Relaxed structures from a DFT study of interstitial C in BN (F-43m)

They can include metastable forms, forms that only their symmetry keeps from distorting, and reference structures, such as a clean host or a free molecule. Many lattices were held, and may come from another functional.

A supercell with the defect (32 B, 1 C and 32 N atoms, charge +1, net moment 1 μB), relaxed in r2SCAN:
65
Lattice="0 7.2267 0 -7.2267 0 0 0 0 7.2267" pbc="T T T"
B -5.426 1.813 0.004
B -1.813 1.813 0.001
B -7.22 3.607 0.004
B -3.607 3.607 0.001
B -1.813 5.426 0.004
B -3.607 7.221 0.004
B -0.099 0.099 0.205
B -5.321 5.321 0.205
N -2.717 0.908 0.9
N -4.512 2.703 0.9
N -0.908 2.717 0.9
N -2.703 4.512 0.9
N -6.319 0.959 0.974
N -6.328 4.461 0.974
N -4.461 6.328 0.974
N -0.959 6.319 0.974
B -1.84 0.009 1.832
B -3.608 1.812 1.804
B -0.009 1.84 1.832
B -5.411 3.58 1.832
B -1.812 3.608 1.804
B -3.58 5.411 1.832
B -5.4 0.02 1.85
B -0.02 5.4 1.85
N -4.5 0.92 2.717
N -0.918 0.918 2.708
N -6.323 2.71 2.711
N -2.71 2.71 2.712
N -4.501 4.502 2.708
N -0.92 4.5 2.717
N -6.323 6.323 2.713
N -2.71 6.323 2.711
B -3.578 0.008 3.592
B -0.018 0.018 3.578
B -5.412 1.842 3.592
B -1.811 1.812 3.621
B -3.608 3.609 3.621
B -0.008 3.578 3.592
B -5.402 5.402 3.578
B -1.842 5.412 3.592
N -2.703 0.907 4.524
N -6.319 0.961 4.451
N -4.513 2.717 4.524
N -0.907 2.703 4.524
N -6.327 4.46 4.451
N -2.717 4.513 4.524
N -4.459 6.327 4.451
N -0.96 6.32 4.451
B -5.328 0.092 5.212
B -0.092 5.328 5.212
B -7.221 1.81 5.424
B -3.607 1.813 5.418
B -5.426 3.61 5.424
B -1.813 3.607 5.418
B -3.61 5.426 5.424
B -1.81 7.221 5.424
N -6.323 6.323 5.685
N -4.538 0.882 6.311
N -0.892 0.892 6.343
N -6.323 2.71 6.327
N -2.71 2.71 6.325
N -4.528 4.528 6.343
N -0.882 4.538 6.311
N -2.71 6.323 6.327
C -6.323 6.323 6.915

A supercell with the defect (108 B, 1 C and 108 N atoms, charge +1, net moment 1 μB), relaxed in r2SCAN:
217
Lattice="0 10.84 0 -10.84 0 0 0 0 10.84" pbc="T T T"
B -3.617 0.003 0.003
B -9.042 1.818 0.006
B -5.419 1.808 0
B -1.816 1.816 0.007
B -7.225 3.614 0
B -3.615 3.615 0.001
B -0.003 3.617 0.004
B -9.03 5.416 0.003
B -5.418 5.418 0.001
B -1.808 5.419 -0.001
B -10.831 7.215 0.005
B -7.217 7.217 0.007
B -3.614 7.225 -0.001
B -5.416 9.03 0.004
B -1.818 9.042 0.005
B -7.215 10.831 0.006
B -0.1 0.101 0.212
B -8.932 8.933 0.212
N -6.326 0.904 0.902
N -2.718 0.907 0.912
N -8.129 2.707 0.902
N -4.519 2.711 0.902
N -0.907 2.717 0.912
N -9.937 4.516 0.905
N -6.322 4.514 0.902
N -2.712 4.519 0.902
N -8.126 6.315 0.912
N -4.514 6.321 0.902
N -0.904 6.325 0.902
N -6.316 8.126 0.912
N -2.708 8.129 0.902
N -4.517 9.936 0.905
N -9.934 0.962 0.985
N -9.939 8.072 0.984
N -8.071 9.939 0.985
N -0.961 9.934 0.984
B -5.415 0.001 1.811
B -7.222 1.811 1.81
B -3.62 1.814 1.81
B -9.032 3.618 1.811
B -5.419 3.614 1.806
B -1.814 3.62 1.809
B -7.219 5.413 1.81
B -3.614 5.419 1.806
B -0.001 5.415 1.811
B -5.413 7.219 1.809
B -1.811 7.222 1.81
B -3.618 9.032 1.811
B -9.016 0.017 1.865
B -1.848 0.01 1.854
B -0.01 1.849 1.854
B -9.023 7.185 1.854
B -7.184 9.023 1.854
B -0.017 9.016 1.865
N -8.12 0.913 2.732
N -4.519 0.907 2.71
N -0.915 0.915 2.731
N -9.937 2.73 2.73
N -6.321 2.712 2.709
N -2.715 2.715 2.711
N -8.126 4.514 2.71
N -4.517 4.516 2.709
N -0.907 4.519 2.71
N -9.936 6.303 2.73
N -6.318 6.318 2.711
N -2.712 6.321 2.709
N -8.118 8.118 2.731
N -4.514 8.126 2.71
N -0.913 8.119 2.732
N -9.937 9.936 2.728
N -6.303 9.936 2.731
N -2.73 9.937 2.73
B -7.213 0.004 3.626
B -3.624 0.003 3.621
B -0.007 0.007 3.626
B -9.029 1.82 3.626
B -5.417 1.811 3.613
B -1.817 1.817 3.622
B -7.222 3.616 3.613
B -3.616 3.616 3.614
B -0.003 3.624 3.621
B -9.03 5.409 3.621
B -5.417 5.417 3.614
B -1.811 5.417 3.613
B -7.216 7.216 3.622
B -3.616 7.222 3.613
B -0.004 7.213 3.626
B -9.026 9.026 3.626
B -5.409 9.03 3.621
B -1.82 9.029 3.626
N -9.937 0.91 4.517
N -6.314 0.909 4.517
N -2.719 0.909 4.517
N -8.124 2.719 4.517
N -4.517 2.713 4.517
N -0.909 2.718 4.517
N -9.937 4.516 4.517
N -6.32 4.516 4.517
N -2.713 4.516 4.517
N -8.124 6.314 4.517
N -4.517 6.32 4.517
N -0.909 6.314 4.517
N -9.937 8.123 4.517
N -6.315 8.124 4.517
N -2.719 8.124 4.517
N -8.123 9.936 4.517
N -4.517 9.936 4.517
N -0.91 9.936 4.517
B -9.026 0.007 5.409
B -5.408 0.003 5.413
B -1.82 0.004 5.409
B -7.216 1.817 5.412
B -3.616 1.811 5.421
B -0.004 1.82 5.409
B -9.03 3.625 5.413
B -5.417 3.616 5.42
B -1.811 3.615 5.421
B -7.222 5.417 5.421
B -3.616 5.417 5.42
B -0.002 5.408 5.413
B -9.029 7.213 5.409
B -5.417 7.222 5.421
B -1.817 7.216 5.411
B -7.213 9.029 5.409
B -3.625 9.03 5.413
B -0.007 9.026 5.409
N -8.118 0.915 6.302
N -4.514 0.907 6.324
N -0.913 0.912 6.304
N -9.936 2.73 6.303
N -6.318 2.715 6.323
N -2.712 2.712 6.326
N -8.126 4.519 6.324
N -4.517 4.516 6.325
N -0.907 4.514 6.324
N -9.937 6.302 6.303
N -6.321 6.321 6.326
N -2.715 6.318 6.323
N -8.121 8.12 6.304
N -4.519 8.126 6.324
N -0.916 8.117 6.302
N -9.937 9.936 6.306
N -6.303 9.937 6.303
N -2.731 9.936 6.303
B -7.184 0.009 7.179
B -3.617 0.001 7.223
B -0.016 0.015 7.172
B -9.024 1.849 7.179
B -5.413 1.814 7.224
B -1.81 1.81 7.225
B -7.219 3.62 7.224
B -3.614 3.614 7.227
B -0.001 3.617 7.223
B -9.032 5.416 7.223
B -5.419 5.419 7.227
B -1.814 5.413 7.224
B -7.223 7.223 7.225
B -3.62 7.219 7.224
B -0.008 7.183 7.179
B -9.018 9.017 7.172
B -5.416 9.032 7.223
B -1.85 9.024 7.179
N -9.942 8.07 8.05
N -0.963 9.931 8.05
N -6.316 0.907 8.123
N -2.708 0.903 8.132
N -9.931 0.962 8.051
N -8.126 2.717 8.123
N -4.515 2.711 8.132
N -0.903 2.707 8.132
N -9.937 4.516 8.13
N -6.322 4.518 8.132
N -2.712 4.514 8.132
N -8.13 6.325 8.132
N -4.519 6.321 8.132
N -0.907 6.315 8.122
N -6.326 8.13 8.132
N -2.718 8.126 8.122
N -8.071 9.942 8.051
N -4.517 9.936 8.13
B -8.94 0.093 8.815
B -0.094 8.939 8.813
B -5.416 0.002 9.031
B -10.832 1.815 9.031
B -7.219 1.814 9.022
B -3.613 1.808 9.034
B -9.03 3.617 9.031
B -5.418 3.615 9.032
B -1.808 3.613 9.034
B -7.225 5.42 9.034
B -3.615 5.418 9.032
B -0.003 5.416 9.031
B -9.041 7.218 9.031
B -5.42 7.225 9.034
B -1.815 7.218 9.022
B -7.218 9.041 9.031
B -3.617 9.03 9.031
B -1.814 10.832 9.031
N -9.938 9.935 9.296
N -8.153 0.88 9.921
N -4.517 0.903 9.937
N -9.937 2.709 9.938
N -6.326 2.707 9.935
N -2.71 2.71 9.939
N -8.13 4.516 9.937
N -4.517 4.516 9.937
N -0.903 4.516 9.937
N -9.937 6.324 9.938
N -6.323 6.323 9.939
N -2.707 6.326 9.935
N -4.517 8.13 9.937
N -0.881 8.152 9.921
N -6.324 9.936 9.938
N -2.709 9.936 9.938
N -0.892 0.892 9.956
N -8.141 8.141 9.956
C -9.936 9.937 10.528

A supercell with the defect (32 B, 1 C and 32 N atoms, charge +1, net moment 1 μB), relaxed in HSE06 with r2SCAN's correction to the forces for the k-mesh:
65
Lattice="0 7.1949 0 -7.1949 0 0 0 0 7.1949" pbc="T T T"
B -5.401 1.805 0.002
B -7.187 3.591 0.002
B -1.804 5.402 0.002
B -3.59 7.189 0.002
B -0.102 0.103 0.203
B -5.292 5.293 0.203
N -2.705 0.902 0.896
N -4.493 2.69 0.896
N -0.905 2.703 0.896
N -2.692 4.49 0.896
N -6.292 0.953 0.969
N -6.3 4.44 0.969
N -4.442 6.298 0.969
N -0.955 6.289 0.969
B -5.376 0.019 1.838
B -1.831 0.009 1.822
B -3.591 1.804 1.794
B -0.008 1.832 1.822
B -5.386 3.564 1.822
B -1.803 3.592 1.794
B -3.563 5.387 1.822
B -0.017 5.377 1.838
N -4.481 0.914 2.705
N -0.915 0.912 2.696
N -6.296 2.696 2.699
N -2.699 2.696 2.7
N -4.482 4.48 2.696
N -0.916 4.479 2.705
N -6.296 6.294 2.7
N -2.699 6.294 2.699
B -3.561 0.008 3.574
B -0.016 0.018 3.561
B -5.387 1.834 3.574
B -1.802 1.803 3.603
B -3.591 3.592 3.603
B -0.008 3.562 3.574
B -5.377 5.379 3.561
B -1.833 5.387 3.574
N -6.293 0.954 4.432
N -6.3 4.438 4.432
N -4.441 6.297 4.432
N -0.957 6.29 4.432
N -2.692 0.901 4.504
N -4.494 2.703 4.504
N -0.904 2.689 4.504
N -2.706 4.491 4.504
B -5.301 0.094 5.188
B -0.094 5.301 5.188
B -7.188 1.802 5.397
B -3.59 1.804 5.393
B -5.401 3.594 5.397
B -1.804 3.591 5.393
B -3.593 5.402 5.397
B -1.801 7.189 5.397
N -6.297 6.293 5.66
N -4.518 0.877 6.283
N -0.89 0.887 6.314
N -6.296 2.696 6.299
N -2.699 2.696 6.297
N -4.508 4.505 6.314
N -0.88 4.515 6.283
N -2.699 6.294 6.299
C -6.295 6.295 6.884
B -1.804 1.805 7.194
B -3.59 3.591 7.194

A supercell with the defect (32 B, 1 C and 32 N atoms, charge +1, net moment 1 μB), relaxed in PBEsol with r2SCAN's correction to the forces for the k-mesh:
65
Lattice="0 7.2134 0 -7.2134 0 0 0 0 7.2134" pbc="T T T"
B -5.415 1.809 0.001
B -7.207 3.601 0.001
B -1.808 5.416 0.001
B -3.599 7.208 0.001
B -0.103 0.105 0.203
B -5.304 5.306 0.203
N -2.712 0.905 0.898
N -4.504 2.697 0.898
N -0.907 2.709 0.898
N -2.699 4.501 0.898
N -6.306 0.956 0.972
N -6.319 4.45 0.972
N -4.453 6.316 0.972
N -0.958 6.303 0.972
B -5.39 0.019 1.843
B -1.836 0.011 1.826
B -3.6 1.809 1.798
B -0.009 1.838 1.826
B -5.398 3.573 1.826
B -1.807 3.601 1.798
B -3.571 5.4 1.826
B -0.018 5.391 1.843
N -4.492 0.916 2.712
N -0.918 0.915 2.702
N -6.313 2.703 2.705
N -2.706 2.703 2.707
N -4.494 4.491 2.702
N -0.919 4.49 2.713
N -6.312 6.31 2.707
N -2.706 6.309 2.705
B -3.57 0.01 3.583
B -0.017 0.018 3.571
B -5.399 1.839 3.583
B -1.807 1.809 3.612
B -3.6 3.602 3.612
B -0.008 3.571 3.583
B -5.391 5.392 3.571
B -1.838 5.4 3.583
N -6.311 0.957 4.443
N -6.314 4.448 4.442
N -4.451 6.311 4.443
N -0.961 6.308 4.442
N -2.699 0.904 4.516
N -4.505 2.71 4.516
N -0.906 2.696 4.516
N -2.713 4.502 4.516
B -5.317 0.092 5.204
B -0.091 5.318 5.202
B -7.206 1.806 5.412
B -3.6 1.809 5.407
B -5.415 3.605 5.411
B -1.807 3.601 5.407
B -3.603 5.416 5.412
B -1.804 7.207 5.411
N -6.313 6.309 5.674
N -4.53 0.879 6.3
N -0.892 0.889 6.33
N -6.312 2.703 6.315
N -2.706 2.703 6.313
N -4.52 4.517 6.33
N -0.882 4.527 6.3
N -2.706 6.31 6.315
C -6.311 6.311 6.907
B -1.809 1.81 7.211
B -3.599 3.6 7.211
